CuCa2GaSe4 (I-42m)

This crystal was modelled from CuCd2GaSe4 (I-42m) by replacing Cd by Ca.

Structure relaxed by PBE in the program VASP. Relaxed separately: the machine-learned potential PET-OMat-S, r2SCAN (GPAW) and PBEsol+D3(BJ) (GPAW).

Computing times, on virtual CPUs of a shared server
Method | k-points | One run
PBE (VASP) | 6×6×6 | not given
PBEsol+D3(BJ) (GPAW) | 6×6×6 | 6.5 min on 2 CPUs
r2SCAN (GPAW) | 6×6×6 | 11 min on 8 CPUs
PET-OMat-S | n/a | under 1 s on 1 CPU
One run is the wall time to compute the 8-atom cell from scratch, at fixed geometry with those k-points, plus any analysis of its bands, orbitals and charges, which differs between methods.

In PBE, the valence edge lies off the points of symmetry and was only roughly located, which at times puts the hole mass 10% or more off.

The crystal is tetragonal (I-42m). Its primitive cell in POSCAR format:
CuCa2GaSe4
1.0
3.0276 3.0276 6.2767
-3.0276 -3.0276 6.2767
3.0276 -3.0276 -6.2767
Cu Ga Se Ca
1 1 4 2
Direct
0 0 0
0.5 0.5 0
0.6431 0.1501 0
0.8499 0.8499 0.493
0.1501 0.6431 0
0.3569 0.3569 0.507
0.25 0.75 0.5
0.75 0.25 0.5

Ca has 4 Se at 2.82 Å; Ga has 4 Se at 2.48 Å; Cu has 4 Se at 2.53 Å.

Property | PBE | PET-OMat-S | r2SCAN | PBEsol+D3(BJ)
Band gap (eV) | 0.80 | n/a | 1.14 | 0.89
Formation energy (eV/atom) | −1.042 | −1.039 | −1.200 | −0.956
Volume per atom (Å³) | 28.77 | 28.72 | 28.12 | 26.54
Harmonic-mean electron mass (m_e) | 0.186 | n/a | 0.212 | 0.178
Harmonic-mean hole mass (m_e) | 3.84 | n/a | 3.56 | 1.82
Highest TO phonon at Γ (cm⁻¹) | 231 | 230 | n/a | 257

In PBE the gap is indirect; the valence edge is mainly Cu d and Se p.

At 0 K, PBE finds almost no stiffness against one strain, though PBEsol+D3(BJ) finds no imaginary vibration at the zone centre.